Relaxed structures: Al3Se2

In Al3Se2, every Se atom was replaced by S or Te. Each began in the structure of Al3Se2, and the atoms and the lattice relaxed within its symmetry.

Al3Se2 (R-3m), relaxed in r2SCAN (VASP):
{"group": "R-3m", "cell": {"a": 3.709, "c": 24.956}, "sites": [["Al", "3a", 0, 0, 0], ["Al", "6c", 0, 0, 0.2009], ["Se", "6c", 0, 0, 0.3982]]}

Al3Se2 (R-3m), relaxed in LDA (GPAW):
{"group": "R-3m", "cell": {"a": 3.643, "c": 24.865}, "sites": [["Al", "3a", 0, 0, 0], ["Al", "6c", 0, 0, 0.2011], ["Se", "6c", 0, 0, 0.3982]]}

Al3Se2 (R-3m), relaxed in BEEF-vdW (VASP):
{"group": "R-3m", "cell": {"a": 3.764, "c": 25.078}, "sites": [["Al", "3a", 0, 0, 0], ["Al", "6c", 0, 0, 0.2008], ["Se", "6c", 0, 0, 0.3997]]}

Al3Se2 (R-3m), relaxed in MS2 (GPAW):
{"group": "R-3m", "cell": {"a": 3.665, "c": 25.007}, "sites": [["Al", "3a", 0, 0, 0], ["Al", "6c", 0, 0, 0.2004], ["Se", "6c", 0, 0, 0.3971]]}

Al3Se2 (R-3m), relaxed in HSE06 (VASP):
{"group": "R-3m", "cell": {"a": 3.695, "c": 24.942}, "sites": [["Al", "3a", 0, 0, 0], ["Al", "6c", 0, 0, 0.2014], ["Se", "6c", 0, 0, 0.3987]]}

Al3S2 (R-3m), unstable to distortion according to a learned potential, relaxed in PBEsol (VASP):
{"group": "R-3m", "cell": {"a": 3.421, "c": 24.792}, "sites": [["Al", "3a", 0, 0, 0], ["Al", "6c", 0, 0, 0.2038], ["S", "6c", 0, 0, 0.3938]]}

Al3S2 (R-3m), unstable to distortion according to a learned potential, relaxed in LDA (GPAW):
{"group": "R-3m", "cell": {"a": 3.409, "c": 24.483}, "sites": [["Al", "3a", 0, 0, 0], ["Al", "6c", 0, 0, 0.2037], ["S", "6c", 0, 0, 0.3943]]}

Al3S2 (R-3m), unstable to distortion according to a learned potential, relaxed in BEEF-vdW (VASP):
{"group": "R-3m", "cell": {"a": 3.489, "c": 24.762}, "sites": [["Al", "3a", 0, 0, 0], ["Al", "6c", 0, 0, 0.2027], ["S", "6c", 0, 0, 0.3929]]}

Al3S2 (R-3m), unstable to distortion according to a learned potential, relaxed in MS2 (GPAW):
{"group": "R-3m", "cell": {"a": 3.449, "c": 24.748}, "sites": [["Al", "3a", 0, 0, 0], ["Al", "6c", 0, 0, 0.2023], ["S", "6c", 0, 0, 0.3916]]}

Al3S2 (R-3m), unstable to distortion according to a learned potential, relaxed in HSE06 (VASP):
{"group": "R-3m", "cell": {"a": 3.457, "c": 24.536}, "sites": [["Al", "3a", 0, 0, 0], ["Al", "6c", 0, 0, 0.2034], ["S", "6c", 0, 0, 0.3943]]}

Al3Te2 (R-3m), relaxed in r2SCAN (VASP):
{"group": "R-3m", "cell": {"a": 4.036, "c": 25.786}, "sites": [["Al", "3a", 0, 0, 0], ["Al", "6c", 0, 0, 0.1976], ["Te", "6c", 0, 0, 0.4013]]}

Al3Te2 (R-3m), relaxed in PBEsol (VASP):
{"group": "R-3m", "cell": {"a": 3.988, "c": 25.696}, "sites": [["Al", "3a", 0, 0, 0], ["Al", "6c", 0, 0, 0.1973], ["Te", "6c", 0, 0, 0.4012]]}

Al3Te2 (R-3m), relaxed in BEEF-vdW (VASP):
{"group": "R-3m", "cell": {"a": 4.079, "c": 25.835}, "sites": [["Al", "3a", 0, 0, 0], ["Al", "6c", 0, 0, 0.1969], ["Te", "6c", 0, 0, 0.4019]]}

Al3S2 (R-3m), held on the lattice of Al3Se2, relaxed in r2SCAN (VASP):
{"group": "R-3m", "cell": {"a": 3.709, "c": 24.956}, "sites": [["Al", "3a", 0, 0, 0], ["Al", "6c", 0, 0, 0.2051], ["S", "6c", 0, 0, 0.4092]]}

Al3S2 (R-3m), held on the lattice of Al3Se2, relaxed in PBEsol (VASP):
{"group": "R-3m", "cell": {"a": 3.667, "c": 25.061}, "sites": [["Al", "3a", 0, 0, 0], ["Al", "6c", 0, 0, 0.205], ["S", "6c", 0, 0, 0.4081]]}

Al3S2 (R-3m), held on the lattice of Al3Se2, relaxed in BEEF-vdW (VASP):
{"group": "R-3m", "cell": {"a": 3.764, "c": 25.075}, "sites": [["Al", "3a", 0, 0, 0], ["Al", "6c", 0, 0, 0.2048], ["S", "6c", 0, 0, 0.4104]]}
